Relaxed structures: Ni6GaAl

Biaxial strain was applied to Ni6GaAl in the (001) plane. Positive strain is tensile. The atoms and the rest of the lattice relaxed, so that the only stress is the imposed one.

Ni6GaAl (P4/mmm), -2% biaxial strain in the (001) plane, spin-polarized, relaxed in PBEsol (VASP):
{"group": "P4/mmm", "cell": {"a": 3.453, "c": 7.229}, "sites": [["Al", "1a", 0, 0, 0], ["Ga", "1b", 0, 0, 0.5], ["Ni", "1c", 0.5, 0.5, 0], ["Ni", "1d", 0.5, 0.5, 0.5], ["Ni", "4i", 0, 0.5, 0.249]]}

Ni6GaAl (P4/mmm), -1% biaxial strain in the (001) plane, spin-polarized, relaxed in PBEsol (VASP):
{"group": "P4/mmm", "cell": {"a": 3.488, "c": 7.142}, "sites": [["Al", "1a", 0, 0, 0], ["Ga", "1b", 0, 0, 0.5], ["Ni", "1c", 0.5, 0.5, 0], ["Ni", "1d", 0.5, 0.5, 0.5], ["Ni", "4i", 0, 0.5, 0.2492]]}

Ni6GaAl (P4/mmm), +1% biaxial strain in the (001) plane, spin-polarized, relaxed in PBEsol (VASP):
{"group": "P4/mmm", "cell": {"a": 3.558, "c": 6.96}, "sites": [["Al", "1a", 0, 0, 0], ["Ga", "1b", 0, 0, 0.5], ["Ni", "1c", 0.5, 0.5, 0], ["Ni", "1d", 0.5, 0.5, 0.5], ["Ni", "4i", 0, 0.5, 0.2496]]}

Ni6GaAl (P4/mmm), +2% biaxial strain in the (001) plane, spin-polarized, relaxed in PBEsol (VASP):
{"group": "P4/mmm", "cell": {"a": 3.594, "c": 6.864}, "sites": [["Al", "1a", 0, 0, 0], ["Ga", "1b", 0, 0, 0.5], ["Ni", "1c", 0.5, 0.5, 0], ["Ni", "1d", 0.5, 0.5, 0.5], ["Ni", "4i", 0, 0.5, 0.2498]]}

Ni6GaAl (P4/mmm), +2% biaxial strain in the (001) plane, other dimensions held, spin-polarized, relaxed in PBEsol (VASP):
{"group": "P4/mmm", "cell": {"a": 3.594, "c": 7.051}, "sites": [["Al", "1a", 0, 0, 0], ["Ga", "1b", 0, 0, 0.5], ["Ni", "1c", 0.5, 0.5, 0], ["Ni", "1d", 0.5, 0.5, 0.5], ["Ni", "4i", 0, 0.5, 0.2496]]}
